Relaxed structures: La3W2N6

Films of La3W2N6 with (101) faces were cut to different thicknesses. Each has the bulk's composition, and bare surfaces. Indices refer to the conventional cell of the ordered crystal (I4/mmm). The in-plane lattice was held at the bulk's, and all atoms relaxed.

The (101) surface of La3W2N6 (I4/mmm), 3.9 Å film, relaxed in r2SCAN:
11
Lattice="3.9976 0 0 -1.9988 10.2261 0 0 0 16.2204" pbc="T T F"
N 1.999 8.845 6.626
W 0 8.759 6.96
La 0 4.559 7.42
N 0 6.872 7.509
N 1.999 2.425 7.561
La 0 0.794 8.11
N 1.999 4.942 8.712
N 0 9.389 8.659
La 1.999 7.254 8.801
W 1.999 3.055 9.26
N 0 2.969 9.595

The (101) surface of La3W2N6 (I4/mmm), 3.9 Å film, relaxed in PBEsol:
11
Lattice="3.9783 0 0 -1.9891 10.0979 0 0 0 16.2204" pbc="T T F"
N 1.989 8.754 6.619
W 0 8.642 6.946
La 0 4.475 7.437
N 0 6.779 7.494
N 1.989 2.387 7.561
La 0 0.784 8.11
N 1.989 4.887 8.726
N 0 9.278 8.66
La 1.989 7.19 8.783
W 1.989 3.023 9.274
N 0 2.912 9.602

The (101) surface of La3W2N6 (I4/mmm), 7.8 Å film, relaxed in r2SCAN:
22
Lattice="3.9976 0 0 -1.9988 10.2261 0 0 0 20.1207" pbc="T T F"
N 1.999 8.894 6.337
W 0 8.518 6.655
N 0 6.807 7.237
N 1.999 2.679 7.716
La 0 4.313 7.667
La 0 0.748 8.041
N 0 9.375 8.339
La 1.999 7.4 8.961
N 1.999 5.017 9.4
N 0 2.825 9.738
W 1.999 2.887 9.712
W 0 9.721 10.409
N 1.999 9.782 10.382
N 0 7.591 10.721
La 0 5.207 11.16
N 1.999 3.232 11.782
La 0 1.633 12.08
N 0 9.928 12.404
La 1.999 8.294 12.454
N 1.999 5.8 12.883
W 1.999 4.089 13.466
N 0 3.713 13.784

The (101) surface of La3W2N6 (I4/mmm), 7.8 Å film, relaxed in PBEsol:
22
Lattice="3.9783 0 0 -1.9891 10.0979 0 0 0 20.1207" pbc="T T F"
N 1.989 8.77 6.358
W 0 8.408 6.672
N 0 6.7 7.28
N 1.989 2.632 7.721
La 0 4.244 7.692
La 0 0.74 8.044
N 0 9.266 8.352
La 1.989 7.311 8.965
N 1.989 4.942 9.41
N 0 2.765 9.746
W 1.989 2.848 9.724
W 0 9.601 10.396
N 1.989 9.684 10.375
N 0 7.507 10.711
La 0 5.138 11.156
N 1.989 3.183 11.768
La 0 1.612 12.077
La 1.989 8.205 12.429
N 0 9.817 12.4
N 1.989 5.749 12.841
W 1.989 4.041 13.449
N 0 3.679 13.763

The (101) surface of La3W2N6 (I4/mmm), 11.7 Å film, relaxed in r2SCAN:
33
Lattice="3.9976 0 0 -1.9988 10.2261 0 0 0 24.021" pbc="T T F"
N 1.999 8.912 6.337
W 0 8.532 6.661
N 0 6.814 7.21
N 1.999 2.576 7.715
La 0 4.367 7.652
La 0 0.773 8.048
N 0 9.339 8.351
La 1.999 7.398 8.979
N 1.999 5.038 9.307
N 0 2.925 9.684
W 1.999 3.011 9.663
N 1.999 9.782 10.349
W 0 9.599 10.425
N 0 7.611 10.805
La 0 5.168 11.318
N 1.999 3.312 11.668
La 0 1.587 12.011
N 0 10.089 12.353
La 1.999 8.232 12.703
N 1.999 5.79 13.216
W 1.999 3.802 13.596
N 0 3.619 13.672
N 0 0.25 14.337
W 1.999 0.164 14.358
N 0 8.363 14.714
La 0 6.003 15.042
N 1.999 4.061 15.67
La 0 2.402 15.973
N 1.999 0.599 16.306
La 1.999 9.034 16.369
N 1.999 6.587 16.811
W 1.999 4.868 17.36
N 0 4.488 17.684

The (101) surface of La3W2N6 (I4/mmm), 11.7 Å film, relaxed in PBEsol:
33
Lattice="3.9783 0 0 -1.9891 10.0979 0 0 0 24.021" pbc="T T F"
N 1.989 8.788 6.366
W 0 8.422 6.689
N 0 6.709 7.266
N 1.989 2.513 7.731
La 0 4.299 7.699
La 0 0.761 8.06
N 0 9.231 8.376
La 1.989 7.305 9.001
N 1.989 4.96 9.323
N 0 2.853 9.704
W 1.989 2.956 9.683
W 0 9.48 10.425
N 1.989 9.666 10.353
N 0 7.511 10.823
La 0 5.099 11.331
N 1.989 3.251 11.672
La 0 1.567 12.011
N 0 9.981 12.349
La 1.989 8.134 12.69
N 1.989 5.721 13.198
W 1.989 3.753 13.596
N 0 3.567 13.668
W 1.989 0.179 14.338
N 0 0.282 14.318
N 0 8.273 14.698
La 0 5.928 15.02
N 1.989 4.001 15.645
La 0 2.374 15.961
N 1.989 0.622 16.29
La 1.989 8.933 16.322
N 1.989 6.524 16.755
W 1.989 4.81 17.332
N 0 4.445 17.655
